Relaxed structures: HfSSe

The S and Se atoms of HfSSe were arranged in different patterns on the sites that they share. All patterns used one cell of 12 atoms with 8 of these sites, and the atoms and the lattice relaxed.

HfSSe (P3m1), P3m1 order with 25% unlike pairs, relaxed in r2SCAN+D3(BJ) (VASP):
{"group": "P3m1", "cell": {"a": 3.683, "c": 24.129}, "sites": [["Hf", "1b", "1/3", "2/3", 0.0001], ["Hf", "1b", "1/3", "2/3", 0.2513], ["Hf", "1b", "1/3", "2/3", 0.4914], ["Hf", "1b", "1/3", "2/3", 0.7512], ["S", "1a", 0, 0, 0.1931], ["S", "1a", 0, 0, 0.4342], ["S", "1a", 0, 0, 0.9428], ["S", "1c", "2/3", "1/3", 0.3095], ["Se", "1a", 0, 0, 0.6857], ["Se", "1c", "2/3", "1/3", 0.0664], ["Se", "1c", "2/3", "1/3", 0.5577], ["Se", "1c", "2/3", "1/3", 0.8166]]}

HfSSe (P3m1), P3m1 order with 25% unlike pairs, relaxed in PBE+D3(BJ) (VASP):
{"group": "P3m1", "cell": {"a": 3.659, "c": 23.672}, "sites": [["Hf", "1b", "1/3", "2/3", 0.2513], ["Hf", "1b", "1/3", "2/3", 0.4915], ["Hf", "1b", "1/3", "2/3", 0.751], ["Hf", "1b", "1/3", "2/3", 0.9998], ["S", "1a", 0, 0, 0.191], ["S", "1a", 0, 0, 0.4323], ["S", "1a", 0, 0, 0.9406], ["S", "1c", "2/3", "1/3", 0.3115], ["Se", "1a", 0, 0, 0.6831], ["Se", "1c", "2/3", "1/3", 0.0687], ["Se", "1c", "2/3", "1/3", 0.5604], ["Se", "1c", "2/3", "1/3", 0.8189]]}

HfSSe (P3m1), P3m1 order with 50% unlike pairs, relaxed in r2SCAN+D3(BJ) (VASP):
{"group": "P3m1", "cell": {"a": 3.683, "c": 6.035}, "sites": [["Hf", "1c", "2/3", "1/3", 0.0017], ["S", "1a", 0, 0, 0.2305], ["Se", "1b", "1/3", "2/3", 0.7365]]}

HfSSe (P-3m1), P-3m1 order with 38% unlike pairs, relaxed in r2SCAN+D3(BJ) (VASP):
{"group": "P-3m1", "cell": {"a": 3.683, "c": 24.135}, "sites": [["Hf", "1a", 0, 0, 0], ["Hf", "1b", 0, 0, 0.5], ["Hf", "2c", 0, 0, 0.2489], ["S", "2d", "1/3", "2/3", 0.5582], ["S", "2d", "1/3", "2/3", 0.8084], ["Se", "2d", "1/3", "2/3", 0.0654], ["Se", "2d", "1/3", "2/3", 0.3152]]}

HfSSe (P-3m1), P-3m1 order with 38% unlike pairs, relaxed in PBE+D3(BJ) (VASP):
{"group": "P-3m1", "cell": {"a": 3.659, "c": 23.683}, "sites": [["Hf", "1a", 0, 0, 0], ["Hf", "1b", 0, 0, 0.5], ["Hf", "2c", 0, 0, 0.2487], ["S", "2d", "1/3", "2/3", 0.5602], ["S", "2d", "1/3", "2/3", 0.8104], ["Se", "2d", "1/3", "2/3", 0.0678], ["Se", "2d", "1/3", "2/3", 0.3175]]}

HfSSe (P-3m1), P-3m1 order with 12% unlike pairs, relaxed in r2SCAN+D3(BJ) (VASP):
{"group": "P-3m1", "cell": {"a": 3.683, "c": 24.125}, "sites": [["Hf", "1a", 0, 0, 0], ["Hf", "1b", 0, 0, 0.5], ["Hf", "2c", 0, 0, 0.2401], ["S", "2d", "1/3", "2/3", 0.0582], ["S", "2d", "1/3", "2/3", 0.8171], ["Se", "2d", "1/3", "2/3", 0.3065], ["Se", "2d", "1/3", "2/3", 0.5655]]}

HfSSe (P-3m1), P-3m1 order with 12% unlike pairs, relaxed in PBE+D3(BJ) (VASP):
{"group": "P-3m1", "cell": {"a": 3.659, "c": 23.661}, "sites": [["Hf", "1a", 0, 0, 0], ["Hf", "1b", 0, 0, 0.5], ["Hf", "2c", 0, 0, 0.2404], ["S", "2d", "1/3", "2/3", 0.0603], ["S", "2d", "1/3", "2/3", 0.8188], ["Se", "2d", "1/3", "2/3", 0.3093], ["Se", "2d", "1/3", "2/3", 0.5679]]}
